Relaxed structures: In2Au2O3S3

Biaxial strain was applied to In2Au2O3S3 in the (100) plane. Positive strain is tensile. Indices refer to the conventional cell of the ordered crystal (C2). The atoms and the rest of the lattice relaxed, so that the only stress is the imposed one.

In2Au2O3S3 (C2), -2% biaxial strain in the (100) plane, relaxed in PBEsol (Quantum ESPRESSO):
{"group": "C2", "cell": {"a": 13.2, "b": 3.959, "c": 8.184, "beta": 126.45}, "sites": [["Au", "4c", 0.0652, 0.1747, 0.2516], ["In", "4c", 0.1973, 0.5576, 0.0949], ["O", "2a", 0, 0.4861, 0], ["O", "4c", 0.1811, 0.0504, 0.0018], ["S", "2b", 0, 0.5938, 0.5], ["S", "4c", 0.1471, 0.8594, 0.5294]]}

In2Au2O3S3 (C2), -1% biaxial strain in the (100) plane, relaxed in PBEsol (Quantum ESPRESSO):
{"group": "C2", "cell": {"a": 13.168, "b": 3.999, "c": 8.268, "beta": 127.09}, "sites": [["Au", "4c", 0.0648, 0.1756, 0.2519], ["In", "4c", 0.198, 0.5548, 0.0937], ["O", "2a", 0, 0.4806, 0], ["O", "4c", 0.1848, 0.0473, 0.0093], ["S", "2b", 0, 0.5991, 0.5], ["S", "4c", 0.147, 0.8647, 0.5293]]}

In2Au2O3S3 (C2), +1% biaxial strain in the (100) plane, relaxed in PBEsol (Quantum ESPRESSO):
{"group": "C2", "cell": {"a": 13.112, "b": 4.08, "c": 8.435, "beta": 128.37}, "sites": [["Au", "4c", 0.0648, 0.1761, 0.2532], ["In", "4c", 0.1985, 0.5499, 0.0899], ["O", "2a", 0, 0.4679, 0], ["O", "4c", 0.1918, 0.0416, 0.0219], ["S", "2b", 0, 0.6105, 0.5], ["S", "4c", 0.1474, 0.8754, 0.5304]]}

In2Au2O3S3 (C2), +2% biaxial strain in the (100) plane, relaxed in PBEsol (Quantum ESPRESSO):
{"group": "C2", "cell": {"a": 13.098, "b": 4.12, "c": 8.519, "beta": 129.04}, "sites": [["Au", "4c", 0.0653, 0.1761, 0.2544], ["In", "4c", 0.1983, 0.5474, 0.087], ["O", "2a", 0, 0.461, 0], ["O", "4c", 0.1946, 0.0386, 0.0264], ["S", "2b", 0, 0.6173, 0.5], ["S", "4c", 0.148, 0.8808, 0.5319]]}

In2Au2O3S3 (C2), +2% biaxial strain in the (100) plane, other dimensions held, relaxed in PBEsol (Quantum ESPRESSO):
{"group": "C2", "cell": {"a": 13.241, "b": 4.12, "c": 8.519, "beta": 128.31}, "sites": [["Au", "4c", 0.0654, 0.1805, 0.2541], ["In", "4c", 0.197, 0.5388, 0.0852], ["O", "2a", 0, 0.4601, 0], ["O", "4c", 0.1949, 0.0312, 0.0265], ["S", "2b", 0, 0.6251, 0.5], ["S", "4c", 0.1458, 0.889, 0.5311]]}
